Relaxed structures: BaAg2TiS4

One point defect at a time was put into BaAg2TiS4: Ti vacancy; Ti-on-Ag antisite; Ba vacancy. The perfect cell has 32 atoms. Its lattice was held, and the atoms relaxed.

A neutral Ti vacancy in BaAg2TiS4 (I222), 32-atom cell, relaxed in r2SCAN:
{"group": "F222", "cell": {"a": 13.104, "b": 14.413, "c": 16.386}, "sites": [["Ag", "16k", 0.0044, 0.2432, 0.6349], ["Ag", "16k", 0.2137, 0.0119, 0.0847], ["Ba", "8g", 0, 0, 0.2526], ["Ba", "8h", 0.25, 0.25, 0.0034], ["S", "16k", 0.0609, 0.1133, 0.9567], ["S", "16k", 0.1018, 0.0891, 0.4184], ["S", "16k", 0.1499, 0.1557, 0.1721], ["S", "16k", 0.1621, 0.1508, 0.6669], ["Ti", "4b", 0, 0, 0.5], ["Ti", "4c", 0.25, 0.25, 0.25], ["Ti", "4d", 0.25, 0.25, 0.75]]}

A neutral Ti vacancy in BaAg2TiS4 (I222), 32-atom cell, relaxed in LDA:
{"group": "F222", "cell": {"a": 12.554, "b": 14.013, "c": 16.025}, "sites": [["Ag", "16k", 0.0056, 0.2456, 0.6426], ["Ag", "16k", 0.2223, 0.0003, 0.0856], ["Ba", "8g", 0, 0, 0.2486], ["Ba", "8h", 0.25, 0.25, 0.0046], ["S", "16k", 0.0619, 0.1121, 0.9536], ["S", "16k", 0.1009, 0.0919, 0.415], ["S", "16k", 0.1519, 0.1518, 0.1687], ["S", "16k", 0.1639, 0.1464, 0.6644], ["Ti", "4b", 0, 0, 0.5], ["Ti", "4c", 0.25, 0.25, 0.25], ["Ti", "4d", 0.25, 0.25, 0.75]]}

A neutral Ti-on-Ag antisite in BaAg2TiS4 (I222), 32-atom cell, spin-polarized, relaxed in r2SCAN:
32
Lattice="6.5522 -7.2064 0 6.5522 7.2064 0 -6.5522 0 8.1932" pbc="T T T"
Ba 0.142 -0.044 0.011
Ba 6.411 0.044 0.011
S 4.588 -5.026 1.272
S 2.095 -2.264 1.339
S 8.516 -2.181 1.272
S 4.457 2.264 1.339
Ag 6.552 -3.603 1.482
Ag 6.552 3.603 1.466
Ag 9.828 0 2.517
S 5.127 -1.352 2.671
S 7.776 1.34 2.686
S 1.425 1.352 2.671
S 5.328 5.866 2.686
Ti 3.276 0 3.512
Ba 3.325 -3.762 4.033
Ti 6.503 -0.062 3.996
Ti 0.05 0.062 3.996
Ba 3.228 3.762 4.033
S 1.668 -1.24 4.986
S 4.884 1.24 4.986
Ag -3.276 0 5.48
S -1.206 1.366 5.454
S 1.206 5.841 5.454
Ag 3.276 0 6.587
Ag 0 3.603 6.632
Ag 0 -3.603 6.724
S 1.979 -4.952 6.765
S -1.979 -2.254 6.765
S 4.519 -2.214 6.946
S 2.033 2.214 6.946
Ti -3.206 -3.602 8.187
Ti 3.206 -3.605 8.187

A neutral Ti-on-Ag antisite in BaAg2TiS4 (I222), 32-atom cell, spin-polarized, relaxed in LDA:
32
Lattice="6.2771 -7.0065 0 6.2771 7.0065 0 -6.2771 0 8.0123" pbc="T T T"
Ti 3.227 -3.377 0.028
Ba 0.061 -0.036 0.019
Ba 6.216 0.036 0.019
Ti 3.05 3.377 0.028
S 4.348 -4.909 1.251
S 8.206 -2.097 1.251
Ag 6.277 -3.503 1.439
S 2.067 -2.013 1.435
S 4.21 2.013 1.435
Ag 6.277 3.503 1.516
Ag 9.416 0 2.438
S 5.026 -1.387 2.574
S 1.251 1.387 2.574
S 7.456 1.394 2.62
S 5.098 5.612 2.62
Ti 3.139 0 3.17
Ti 6.287 -0.068 3.904
Ti -0.01 0.068 3.904
Ba 3.256 -3.649 3.967
Ba 3.021 3.649 3.967
S 1.657 -1.193 4.76
S 4.62 1.193 4.76
Ag -3.139 0 5.28
S -1.137 1.359 5.405
S 1.137 5.648 5.405
Ag 3.139 0 6.319
S 1.864 -4.898 6.546
S -1.864 -2.108 6.546
Ag 0 -3.503 6.643
Ag 0 3.503 6.685
S 4.294 -2.166 6.832
S 1.983 2.166 6.832

A neutral Ba vacancy in BaAg2TiS4 (I222), 32-atom cell, relaxed in r2SCAN:
{"group": "F222", "cell": {"a": 13.104, "b": 14.413, "c": 16.386}, "sites": [["Ag", "16k", 0.0085, 0.2327, 0.0871], ["Ag", "16k", 0.2468, 0.0003, 0.1575], ["Ba", "4b", 0, 0, 0.5], ["Ba", "4c", 0.25, 0.25, 0.25], ["Ba", "4d", 0.25, 0.25, 0.75], ["S", "16k", 0.0968, 0.0928, 0.6661], ["S", "16k", 0.0971, 0.0987, 0.1757], ["S", "16k", 0.1525, 0.158, 0.4208], ["S", "16k", 0.1563, 0.1545, 0.9149], ["Ti", "8g", 0, 0, 0.2515], ["Ti", "8h", 0.25, 0.25, 0.5045]]}

A neutral Ba vacancy in BaAg2TiS4 (I222), 32-atom cell, relaxed in LDA:
{"group": "F222", "cell": {"a": 12.554, "b": 14.013, "c": 16.025}, "sites": [["Ag", "16k", 0.0076, 0.2368, 0.0864], ["Ag", "16k", 0.2479, 0, 0.8393], ["Ba", "4b", 0, 0, 0.5], ["Ba", "4c", 0.25, 0.25, 0.25], ["Ba", "4d", 0.25, 0.25, 0.75], ["S", "16k", 0.0953, 0.0976, 0.664], ["S", "16k", 0.096, 0.1011, 0.1725], ["S", "16k", 0.1543, 0.1532, 0.418], ["S", "16k", 0.1561, 0.151, 0.9142], ["Ti", "8g", 0, 0, 0.2515], ["Ti", "8h", 0.25, 0.25, 0.5038]]}
